Tetragonal Pb3ZnS4 from first principles

Pb3ZnS4 was derived from Pb3CdS4 (P4/mmm) by rearranging the Cd and Pb atoms into a pattern of space group P4mm, then replacing Cd by Zn.

We optimised the atoms and lattice with plane-wave r2SCAN in VASP, keeping the symmetry. We then ran the hybrid HSE06 (VASP) on the result. For comparison we relaxed it with PBEsol (Quantum ESPRESSO) and the machine-learned potential PET-MAD-S 1.6.

Computing times, on virtual CPUs of a shared AMD EPYC server
Method | k-points | One run
r2SCAN (VASP) | 9×9×3 | not given
r2SCAN (GPAW) | 9×9×3 | 4.4 min on 8 CPUs
PBEsol (Quantum ESPRESSO) | 9×9×3 | not given
MS-B86bl (VASP) | 9×9×3 | not given
B3PW91 (VASP) | 5×5×2 | not given
HSE06 (VASP) | 10×10×4 | not given
PET-MAD-S 1.6 | n/a | under 1 s on 1 CPU
One run is the wall time to compute the 8-atom cell from scratch, at fixed geometry with those k-points, plus any analysis of its bands, orbitals and charges, which differs between methods. HSE06 (VASP) takes its exact exchange from every second k-point along each axis.

A machine-learned potential finds that this structure, once disturbed, distorts and gains at least 58 meV per atom. Spin-orbit coupling is left out of the properties listed below, though the crystal holds Pb. The formation energy's elemental references include the S8 molecule.

The crystal is tetragonal (P4/mmm). Its primitive cell in POSCAR format:
Pb3ZnS4
1.0
4.1468 0 0
0 4.1468 0
0 0 11.5011
S Pb Zn
4 3 1
Direct
0.5 0.5 0.0407
0.5 0.5 0.4593
0 0 0.25
0 0 0.75
0 0 0.4822
0 0 0.0178
0.5 0.5 0.75
0.5 0.5 0.25

Zn has 6 S at 2.41 to 2.93 Å; Pb has 6 S at 2.67 to 3.34 Å.

Band gap (eV): r2SCAN gives 0.58, HSE06 gives 0.79, PBEsol gives 0.08
Formation energy (eV/atom): r2SCAN gives −0.583, PBEsol gives −0.471, PET-MAD-S 1.6 gives −0.610
Volume per atom (Å³): r2SCAN gives 24.72, PBEsol gives 23.70, PET-MAD-S 1.6 gives 24.76
Bulk modulus (GPa): PET-MAD-S 1.6 gives 52
Harmonic-mean hole mass (m_e): r2SCAN gives 0.17

In r2SCAN the gap is direct; the valence edge is mainly S p and Pb s. The hybrid B3PW91 in the program VASP disagrees on the band gap, giving 1.26 eV.

At 0 K, PET-MAD-S 1.6 finds it unstable, with imaginary vibration at the zone centre (down to 158i cm⁻¹).